Relaxed structures: InBi

In InBi, every Bi atom was replaced by P, As or Sb. Each began in the structure of InBi, and the atoms and the lattice relaxed within its symmetry.

InBi (P4/nmm), relaxed in r2SCAN+D3(BJ) (our DFT code):
{"group": "P4/nmm", "origin": 2, "cell": {"a": 4.843, "c": 5.211}, "sites": [["Bi", "2c", 0.25, 0.25, 0.6359], ["In", "2a", 0.25, 0.75, 0]]}

InBi (P4/nmm), relaxed in rVV10 (our DFT code):
{"group": "P4/nmm", "origin": 2, "cell": {"a": 5.02, "c": 5.042}, "sites": [["Bi", "2c", 0.25, 0.25, 0.6038], ["In", "2a", 0.25, 0.75, 0]]}

InBi (P4/nmm), relaxed in vdW-DF3-opt1 (Quantum ESPRESSO):
{"group": "P4/nmm", "origin": 2, "cell": {"a": 4.92, "c": 4.902}, "sites": [["Bi", "2c", 0.25, 0.25, 0.6008], ["In", "2a", 0.25, 0.75, 0]]}

InBi (P4/nmm), relaxed in r2SCAN+rVV10 (VASP):
{"group": "P4/nmm", "origin": 2, "cell": {"a": 4.854, "c": 5.192}, "sites": [["Bi", "2c", 0.25, 0.25, 0.6337], ["In", "2a", 0.25, 0.75, 0]]}

InBi (P4/nmm), relaxed in HSE06+D3(BJ) (our DFT code):
{"group": "P4/nmm", "origin": 2, "cell": {"a": 4.833, "c": 4.828}, "sites": [["Bi", "2c", 0.25, 0.25, 0.6103], ["In", "2a", 0.25, 0.75, 0]]}

InP (P4/nmm), relaxed in r2SCAN+D3(BJ) (our DFT code):
{"group": "P4/nmm", "origin": 2, "cell": {"a": 4.525, "c": 4.312}, "sites": [["In", "2a", 0.25, 0.75, 0], ["P", "2c", 0.25, 0.25, 0.674]]}

InP (P4/nmm), relaxed in rVV10 (our DFT code):
{"group": "P4/nmm", "origin": 2, "cell": {"a": 4.599, "c": 4.445}, "sites": [["In", "2a", 0.25, 0.75, 0], ["P", "2c", 0.25, 0.25, 0.6702]]}

InP (P4/nmm), relaxed in r2SCAN+rVV10 (VASP):
{"group": "P4/nmm", "origin": 2, "cell": {"a": 4.534, "c": 4.317}, "sites": [["In", "2a", 0.25, 0.75, 0], ["P", "2c", 0.25, 0.25, 0.6738]]}

InP (P4/nmm), relaxed in HSE06+D3(BJ) (our DFT code):
{"group": "P4/nmm", "origin": 2, "cell": {"a": 4.461, "c": 4.14}, "sites": [["In", "2a", 0.25, 0.75, 0], ["P", "2c", 0.25, 0.25, 0.6571]]}

InAs (P4/nmm), relaxed in r2SCAN+D3(BJ) (our DFT code):
{"group": "P4/nmm", "origin": 2, "cell": {"a": 4.585, "c": 4.588}, "sites": [["As", "2c", 0.25, 0.25, 0.663], ["In", "2a", 0.25, 0.75, 0]]}

InAs (P4/nmm), relaxed in r2SCAN+rVV10 (VASP):
{"group": "P4/nmm", "origin": 2, "cell": {"a": 4.596, "c": 4.59}, "sites": [["As", "2c", 0.25, 0.25, 0.6616], ["In", "2a", 0.25, 0.75, 0]]}

InAs (P4/nmm), relaxed in HSE06+D3(BJ) (our DFT code):
{"group": "P4/nmm", "origin": 2, "cell": {"a": 4.541, "c": 4.354}, "sites": [["As", "2c", 0.25, 0.25, 0.6446], ["In", "2a", 0.25, 0.75, 0]]}

InSb (P4/nmm), relaxed in r2SCAN+D3(BJ) (our DFT code):
{"group": "P4/nmm", "origin": 2, "cell": {"a": 4.787, "c": 5.047}, "sites": [["In", "2a", 0.25, 0.75, 0], ["Sb", "2c", 0.25, 0.25, 0.6509]]}

InSb (P4/nmm), relaxed in rVV10 (our DFT code):
{"group": "P4/nmm", "origin": 2, "cell": {"a": 4.921, "c": 5.026}, "sites": [["In", "2a", 0.25, 0.75, 0], ["Sb", "2c", 0.25, 0.25, 0.6355]]}

InSb (P4/nmm), relaxed in vdW-DF3-opt1 (Quantum ESPRESSO):
{"group": "P4/nmm", "origin": 2, "cell": {"a": 4.833, "c": 4.82}, "sites": [["In", "2a", 0.25, 0.75, 0], ["Sb", "2c", 0.25, 0.25, 0.6262]]}

InSb (P4/nmm), relaxed in r2SCAN+rVV10 (VASP):
{"group": "P4/nmm", "origin": 2, "cell": {"a": 4.802, "c": 5.034}, "sites": [["In", "2a", 0.25, 0.75, 0], ["Sb", "2c", 0.25, 0.25, 0.6487]]}

InSb (P4/nmm), relaxed in HSE06+D3(BJ) (our DFT code):
{"group": "P4/nmm", "origin": 2, "cell": {"a": 4.758, "c": 4.68}, "sites": [["In", "2a", 0.25, 0.75, 0], ["Sb", "2c", 0.25, 0.25, 0.6244]]}

InSb (P4/nmm), held on the lattice of InBi, relaxed in r2SCAN+D3(BJ) (our DFT code):
{"group": "P4/nmm", "origin": 2, "cell": {"a": 4.843, "c": 5.212}, "sites": [["In", "2a", 0.25, 0.75, 0], ["Sb", "2c", 0.25, 0.25, 0.6645]]}

InSb (P4/nmm), held on the lattice of InBi, relaxed in rVV10 (our DFT code):
{"group": "P4/nmm", "origin": 2, "cell": {"a": 5.02, "c": 5.041}, "sites": [["In", "2a", 0.25, 0.75, 0], ["Sb", "2c", 0.25, 0.25, 0.6436]]}

InSb (P4/nmm), held on the lattice of InBi, relaxed in r2SCAN+rVV10 (VASP):
{"group": "P4/nmm", "origin": 2, "cell": {"a": 4.852, "c": 5.2}, "sites": [["In", "2a", 0.25, 0.75, 0], ["Sb", "2c", 0.25, 0.25, 0.662]]}

InSb (P4/nmm), held on the lattice of InBi, relaxed in HSE06+D3(BJ) (our DFT code):
{"group": "P4/nmm", "origin": 2, "cell": {"a": 4.834, "c": 4.826}, "sites": [["In", "2a", 0.25, 0.75, 0], ["Sb", "2c", 0.25, 0.25, 0.6366]]}
